Relaxed structures from a DFT study of Ba on Sn's site in SnO (P4/nmm)

They can include metastable forms and reference structures, such as a clean host or a free molecule. Learned potentials proposed many of the starting structures, and made any amorphous part.

A periodic cell (BaO24Sn23), relaxed in r2SCAN+rVV10:
48
Lattice="7.5891 -3.7946 4.7668 3.7946 7.5891 -4.7668 -3.7946 7.5891 4.7668" pbc="T T T"
Sn 2.87 2.854 -1.178
Sn 2.809 6.612 -1.096
Sn 6.707 6.649 -1.098
Sn 2.804 10.449 -1.102
O 0.958 2.977 -0.136
O 10.295 4.729 -0.104
O 0.953 14.103 -0.133
O 4.786 2.906 0.011
O 2.888 4.781 0.02
O 6.669 4.773 -0.039
O 0.936 6.625 -0.004
O 4.77 6.679 -0.007
O 8.525 6.682 0.039
O 2.828 8.528 0.034
O 4.742 10.402 0.004
O 0.942 10.452 0.004
O 2.873 12.294 -0.007
Sn 4.768 0.954 1.11
Sn 0.929 4.731 1.118
Sn 8.533 4.72 1.124
Sn 4.773 4.766 1.149
Sn 0.935 12.351 1.12
Sn 0.929 8.539 1.17
Sn 4.746 8.54 1.191
Ba 0.956 0.95 1.482
Sn 6.638 -0.95 3.584
Sn 6.629 2.847 3.596
Sn -0.933 6.645 3.586
Sn 2.812 6.608 3.608
Sn 6.618 6.648 3.604
Sn 2.836 10.43 3.586
Sn 6.625 10.425 3.589
Sn 2.894 2.878 3.684
O 4.717 6.621 4.748
O 2.817 8.511 4.713
O -0.798 8.55 4.651
O 2.863 0.982 4.818
O 6.604 0.969 4.757
O 4.757 2.875 4.785
O 2.849 4.716 4.793
O 6.648 4.757 4.76
O 0.959 6.584 4.792
O 6.597 8.518 4.779
O 4.69 10.392 4.761
Sn 0.941 4.727 5.939
Sn 4.764 4.767 5.932
Sn 4.713 8.527 5.898
Sn 4.766 0.965 5.952

A periodic cell (BaO24Sn23, charge +2), relaxed in r2SCAN+rVV10:
48
Lattice="7.5891 -3.7946 4.7668 3.7946 7.5891 -4.7668 -3.7946 7.5891 4.7668" pbc="T T T"
Sn 3.128 3.197 -1.473
Sn 2.791 10.461 -1.063
Sn 2.685 6.672 -0.986
Sn 6.566 6.66 -1.045
O 1.997 1.888 -0.324
O 4.746 2.915 -0.097
O 8.5 2.91 0.026
O 2.698 4.721 -0.014
O 6.612 4.815 0.036
O 0.907 10.539 -0.009
O 4.616 6.643 0.074
O 2.741 8.586 0.103
O 4.706 10.421 0.088
O 0.865 6.677 0.206
O 6.573 8.533 0.173
Sn 0.916 12.44 1.042
Sn 4.87 1.02 1.117
Sn 4.709 4.745 1.177
Sn 8.515 4.779 1.152
Sn 0.851 8.666 1.21
Sn 0.915 4.846 1.287
Sn 4.671 8.563 1.276
Ba 0.843 0.895 1.597
Sn 6.44 -0.991 3.487
Sn -0.944 6.57 3.535
Sn 6.672 2.831 3.624
Sn 2.815 6.637 3.6
Sn 6.585 6.691 3.582
Sn 2.901 10.509 3.572
Sn 6.601 10.487 3.55
Sn 2.851 2.806 3.728
O -2.86 6.549 4.52
O 6.52 -2.76 4.661
O 4.683 -0.868 4.689
O 6.64 4.797 4.714
O 4.683 6.64 4.737
O 2.851 8.583 4.664
O 6.553 8.576 4.735
O 6.824 0.756 4.755
O 4.818 2.755 4.762
O 2.845 4.697 4.759
O -0.898 4.759 4.756
O 0.957 6.684 4.793
O -0.836 8.394 4.777
Sn 4.761 0.915 5.948
Sn 0.956 4.771 5.933
Sn 4.768 4.763 5.899
Sn 4.719 8.567 5.887

A periodic cell (BaO50Sn49), relaxed in r2SCAN+rVV10:
100
Lattice="0 -11.3837 4.7668 -7.5891 3.7946 9.5336 -11.3837 3.7946 -4.7668" pbc="T T T"
Sn -12.345 -0.956 -1.153
Sn -8.502 -0.952 -1.16
Sn -12.366 2.795 -1.063
Sn -8.485 2.797 -1.063
O -10.425 -4.604 -0.102
O -12.359 -2.805 0.024
O -8.488 -2.809 0.005
O -4.739 -2.848 -0.006
O -2.858 -0.98 0.017
O -10.421 -0.943 -0.028
O -6.6 -0.935 0.005
O -12.334 0.937 0.038
O -8.509 0.939 0.038
O -4.718 0.96 -0.019
O -14.223 2.826 0.036
O -10.424 2.834 0.054
Sn -6.629 -6.652 1.108
Sn -10.419 -2.825 1.114
Sn -2.842 0.955 1.109
Sn -2.853 -2.859 1.152
Sn -6.623 -2.845 1.155
Sn -14.247 0.923 1.195
Sn -10.421 0.915 1.178
Sn -6.587 0.924 1.175
Sn -14.236 4.738 1.193
Ba -10.428 -6.646 1.457
Sn -4.729 -8.509 3.613
Sn -0.944 -8.519 3.602
Sn -4.75 -4.733 3.633
Sn -4.743 -0.952 3.632
Sn -12.328 -0.946 3.63
Sn -8.534 -0.944 3.628
Sn -16.099 2.844 3.613
Sn -12.309 2.833 3.627
Sn -8.536 2.84 3.636
Sn -12.369 -4.706 3.702
Sn -8.494 -4.704 3.708
O -1.072 -10.427 4.649
O -18.024 6.496 4.659
O -6.625 -8.547 4.801
O -2.865 -8.484 4.776
O -12.324 -6.648 4.814
O -8.527 -6.647 4.819
O -4.763 -6.619 4.789
O -10.431 -4.75 4.817
O -14.229 -4.74 4.798
O -6.646 -4.726 4.819
O -2.863 -4.731 4.781
O -12.34 -2.846 4.8
O -8.529 -2.842 4.803
O -4.748 -2.839 4.802
O -10.429 -0.963 4.778
O -14.23 -0.945 4.78
O -6.638 -0.948 4.781
O -12.315 0.938 4.778
O -8.536 0.941 4.78
O -4.732 0.943 4.787
O -16.12 0.96 4.778
O -14.197 2.83 4.765
O -10.42 2.836 4.787
O -6.641 2.84 4.787
O -16.083 4.702 4.78
O -12.31 4.722 4.769
Sn -2.846 -6.632 5.935
Sn -10.429 0.94 5.939
Sn -6.64 0.945 5.941
Sn -14.219 0.954 5.933
Sn -18.026 4.714 5.871
Sn -14.213 4.729 5.925
Sn -10.428 -6.648 5.978
Sn -6.625 -6.64 5.965
Sn -14.254 -2.823 5.956
Sn -10.435 -2.832 5.954
Sn -6.624 -2.815 5.965
Sn -4.749 -8.541 8.402
Sn -16.12 -4.761 8.367
Sn -12.332 -4.768 8.378
Sn -8.535 -4.736 8.401
Sn -4.746 -4.735 8.404
Sn -8.563 -0.954 8.374
Sn -16.118 -0.943 8.365
Sn -12.346 -0.942 8.372
Sn -12.308 2.838 8.374
Sn -8.54 2.837 8.362
O -15.995 -2.855 9.416
O -8.533 -6.638 9.543
O -14.199 -4.794 9.539
O -10.438 -4.74 9.535
O -12.349 -2.858 9.503
O -8.546 -2.837 9.546
O -10.465 -0.965 9.528
O -14.209 -0.919 9.546
O -6.641 -0.948 9.489
O -8.58 0.909 9.536
O -4.751 -6.637 9.552
O -6.641 -4.732 9.559
Sn -10.432 -6.64 10.701
Sn -6.645 -6.637 10.703
Sn -10.454 -2.845 10.683
Sn -6.641 -2.823 10.69

A periodic cell (BaO24Sn23), relaxed in HSE06:
48
Lattice="7.5891 -3.7946 4.7668 3.7946 7.5891 -4.7668 -3.7946 7.5891 4.7668" pbc="T T T"
Sn 2.869 2.851 -1.164
Sn 2.818 6.619 -1.08
Sn 6.704 6.652 -1.084
Sn 2.809 10.452 -1.084
O 0.961 2.985 -0.127
O 10.288 4.728 -0.092
O 0.955 14.096 -0.124
O 4.789 2.906 0.01
O 2.889 4.789 0.018
O 6.668 4.777 -0.046
O 0.942 6.627 -0.012
O 4.774 6.681 0.004
O 8.52 6.68 0.037
O 2.827 8.531 0.039
O 4.743 10.4 0.01
O 0.945 10.451 -0.004
O 2.873 12.291 -0.007
Sn 4.772 0.953 1.103
Sn 0.926 4.74 1.103
Sn 8.524 4.72 1.114
Sn 4.773 4.761 1.134
Sn 0.933 12.342 1.106
Sn 0.931 8.542 1.156
Sn 4.748 8.544 1.18
Ba 0.958 0.95 1.428
Sn 6.642 -0.954 3.601
Sn 6.626 2.846 3.609
Sn -0.935 6.646 3.6
Sn 2.811 6.608 3.616
Sn 6.614 6.646 3.619
Sn 2.835 10.428 3.598
Sn 6.628 10.429 3.606
Sn 2.89 2.87 3.697
O 2.814 8.509 4.712
O -0.79 8.551 4.655
O 2.867 0.981 4.826
O 6.603 0.971 4.755
O 4.752 2.876 4.782
O 2.849 4.71 4.787
O 6.648 4.756 4.761
O 0.962 6.583 4.791
O 4.713 6.621 4.751
O 6.592 8.517 4.78
O 4.685 10.391 4.763
Sn 4.769 0.961 5.936
Sn 0.938 4.728 5.922
Sn 4.764 4.767 5.917
Sn 4.711 8.53 5.887

A periodic cell (BaO24Sn23, charge +2), relaxed in HSE06:
48
Lattice="7.5891 -3.7946 4.7668 3.7946 7.5891 -4.7668 -3.7946 7.5891 4.7668" pbc="T T T"
Sn 3.146 3.212 -1.459
Sn 2.699 6.677 -0.984
Sn 6.554 6.68 -1.034
Sn 2.79 10.459 -1.048
O 2.058 1.868 -0.315
O 4.756 2.923 -0.101
O 8.481 2.909 0.032
O 2.706 4.731 -0.023
O 6.609 4.834 0.021
O 0.908 10.544 -0.008
O 4.612 6.647 0.091
O 2.733 8.583 0.107
O 4.696 10.414 0.093
O 0.877 6.679 0.199
O 6.568 8.54 0.203
Sn 0.919 12.441 1.034
Sn 4.876 1.008 1.094
Sn 8.505 4.779 1.128
Sn 4.723 4.748 1.17
Sn 0.854 8.666 1.201
Sn 0.919 4.85 1.257
Sn 4.663 8.571 1.281
Ba 0.835 0.894 1.548
Sn 6.426 -0.984 3.495
Sn -0.947 6.566 3.545
Sn 6.671 2.837 3.642
Sn 2.816 6.632 3.615
Sn 6.576 6.696 3.605
Sn 2.901 10.506 3.576
Sn 6.592 10.485 3.571
Sn 2.849 2.799 3.75
O -2.867 6.539 4.515
O 6.5 -2.758 4.66
O 4.674 -0.843 4.674
O 6.85 0.734 4.745
O -0.899 4.761 4.743
O 6.638 4.801 4.719
O 2.848 8.581 4.653
O 4.824 2.737 4.758
O 2.849 4.677 4.764
O 4.677 6.636 4.752
O 0.975 6.671 4.793
O -0.837 8.391 4.781
O 6.545 8.574 4.751
Sn 4.754 0.917 5.938
Sn 0.948 4.764 5.913
Sn 4.761 4.765 5.891
Sn 4.71 8.57 5.881

A periodic cell (BaO24Sn23), relaxed in DD-RSH-CAM:
48
Lattice="7.5891 -3.7946 4.7668 3.7946 7.5891 -4.7668 -3.7946 7.5891 4.7668" pbc="T T T"
Sn 2.867 2.849 -1.146
Sn 2.826 6.627 -1.061
Sn 6.695 6.656 -1.066
Sn 2.817 10.448 -1.066
O 0.962 2.996 -0.122
O 10.277 4.729 -0.089
O 0.955 14.083 -0.119
O 4.792 2.905 0.006
O 2.891 4.795 0.012
O 6.666 4.781 -0.049
O 0.946 6.63 -0.019
O 4.774 6.682 0.016
O 8.514 6.684 0.029
O 2.829 8.532 0.046
O 0.948 10.449 -0.012
O 4.744 10.401 0.02
O 2.876 12.285 -0.008
Sn 4.777 0.952 1.086
Sn 0.929 4.75 1.085
Sn 8.517 4.723 1.095
Sn 4.771 4.757 1.115
Sn 0.931 8.543 1.137
Sn 0.932 12.332 1.088
Sn 4.75 8.546 1.171
Ba 0.957 0.95 1.416
Sn 6.643 -0.953 3.619
Sn 6.625 2.846 3.624
Sn -0.936 6.644 3.618
Sn 2.815 6.609 3.632
Sn 6.611 6.642 3.636
Sn 2.837 10.428 3.614
Sn 6.629 10.43 3.625
Sn 2.883 2.864 3.713
O -0.781 8.55 4.657
O 2.816 8.508 4.713
O 2.866 0.982 4.83
O 6.602 0.975 4.755
O 4.747 2.875 4.776
O 2.848 4.706 4.781
O 6.645 4.755 4.763
O 0.966 6.582 4.785
O 4.713 6.619 4.754
O 6.591 8.512 4.777
O 4.683 10.392 4.764
Sn 4.768 0.961 5.915
Sn 0.94 4.732 5.903
Sn 4.761 4.763 5.898
Sn 4.713 8.531 5.869

A periodic cell (BaO24Sn23, charge +2), relaxed in DD-RSH-CAM:
48
Lattice="7.5891 -3.7946 4.7668 3.7946 7.5891 -4.7668 -3.7946 7.5891 4.7668" pbc="T T T"
Sn 3.161 3.217 -1.443
Sn 2.72 6.685 -0.972
Sn 6.547 6.685 -1.012
Sn 2.797 10.454 -1.029
O 2.104 1.846 -0.327
O 4.763 2.922 -0.097
O 8.469 2.899 0.032
O 2.724 4.743 -0.028
O 6.607 4.833 0.016
O 0.913 10.541 -0.009
O 4.623 6.651 0.105
O 2.741 8.584 0.114
O 4.698 10.42 0.101
O 0.887 6.686 0.178
O 6.567 8.551 0.203
Sn 0.918 12.435 1.022
Sn 4.876 0.998 1.073
Sn 8.496 4.769 1.115
Sn 4.729 4.749 1.161
Sn 0.909 4.868 1.226
Sn 0.855 8.664 1.184
Sn 4.669 8.576 1.273
Ba 0.845 0.905 1.516
Sn 6.4 -0.977 3.517
Sn -0.947 6.553 3.559
Sn 2.815 6.626 3.631
Sn 6.575 6.694 3.624
Sn 2.898 10.498 3.59
Sn 6.589 10.483 3.591
Sn 6.659 2.843 3.656
Sn 2.843 2.805 3.765
O -2.865 6.529 4.516
O 6.478 -2.764 4.664
O 4.661 -0.838 4.685
O 6.823 0.759 4.743
O -0.899 4.755 4.743
O 6.635 4.803 4.726
O 2.843 8.571 4.653
O 4.809 2.75 4.757
O 2.846 4.678 4.768
O 4.674 6.634 4.753
O 0.982 6.657 4.79
O -0.813 8.372 4.768
O 6.545 8.568 4.756
Sn 4.746 0.929 5.924
Sn 0.946 4.766 5.898
Sn 4.757 4.769 5.877
Sn 4.709 8.567 5.865
